Crystal record: CuAg3Pb2Te6 (P1)

CuAg3Pb2Te6 was built from Cu2SnTe3 (Imm2) by replacing Sn by Pb, then replacing 75% of the Cu by Ag in an ordered pattern.

How was it computed?
Structure relaxed by PBEsol in a DFT program. Also run on that structure: the hybrid HSE06. Relaxed separately: the machine-learned potential PET-MAD-S 1.6 and r2SCAN.

Computing times, on virtual CPUs of a shared AMD EPYC server
Method | k-points | One run
PBEsol | 5×5×5 | 2.4 min on 2 CPUs
r2SCAN | 5×5×5 | 2.5 min on 2 CPUs
HSE06 | 5×5×5 | 4.1 min on 12 CPUs
PET-MAD-S 1.6 | n/a | under 1 s on 1 CPU
One run is the wall time to compute the 12-atom cell from scratch, at fixed geometry with those k-points, plus any analysis of its bands, orbitals and charges, which differs between methods.

HSE06 tends to make a metal's bands too wide and its moments too large, so a GGA is often nearer to measurement. The density of states is a broadened average over interpolated bands, and can be 20% or more from the value at the Fermi level itself.

What does the calculation predict?
Property | Method and value
Formation energy (eV/atom) | PBEsol gives −0.017, PET-MAD-S 1.6 gives −0.125, r2SCAN gives −0.122
Volume per atom (Å³) | PBEsol gives 32.20, PET-MAD-S 1.6 gives 33.49, r2SCAN gives 33.36
Bulk modulus (GPa) | PET-MAD-S 1.6 gives 40
Density of states within 0.4 eV of E_F (states/eV per atom) | PBEsol gives 0.50, HSE06 gives 0.26, r2SCAN gives 0.45

It has no band gap in PBEsol, and the states at the Fermi level are mainly Te p. It has none in HSE06 either.

What is known of its stability?
At 0 K, PET-MAD-S 1.6 finds no imaginary vibration at the zone centre.

Where are the atoms?
The crystal is triclinic (P1). Its primitive cell in POSCAR format:
CuAg3Pb2Te6
1.0
4.5496 0.0099 -6.2596
4.5533 -0.0073 6.2623
2.2748 -6.7845 3.1404
Ag Cu Pb Te
3 1 2 6
Direct
0.9982 0.3237 0.3443
0.5048 0.8333 0.3349
0.9949 0.6726 0.6583
0.5017 0.168 0.6646
0.0122 0.9912 0.9927
0.5149 0.4859 0.0038
0.1136 0.3853 0.0001
0.6105 0.9017 0.9816
0.1588 0.0448 0.6447
0.629 0.521 0.6446
0.136 0.6878 0.3514
0.6306 0.1795 0.3789